Relaxed structures: AlN

Films of AlN with (10-10) faces were cut to different thicknesses. Each has the bulk's composition, and bare surfaces. The in-plane lattice was held at the bulk's, and all atoms relaxed.

The (10-10) surface of AlN (P63mc), 13.5 Å film, relaxed in PBEsol (VASP):
20
Lattice="3.1136 0 0 0 4.9836 0 0 0 24.6848" pbc="T T F"
N 1.557 3.108 6.543
Al 1.557 4.864 6.762
Al 0 2.532 7.32
N 0 0.629 7.397
N 0 3.089 9.199
Al 0 4.981 9.238
N 1.557 0.602 10.098
Al 1.557 2.512 10.081
Al 1.557 0.009 11.903
N 1.557 3.09 11.893
N 0 0.599 12.792
Al 0 2.501 12.782
Al 0 0.02 14.604
N 0 3.094 14.587
Al 1.557 2.489 15.447
N 1.557 0.597 15.486
N 1.557 3.121 17.288
Al 1.557 0.04 17.364
Al 0 2.373 17.923
N 0 0.617 18.142
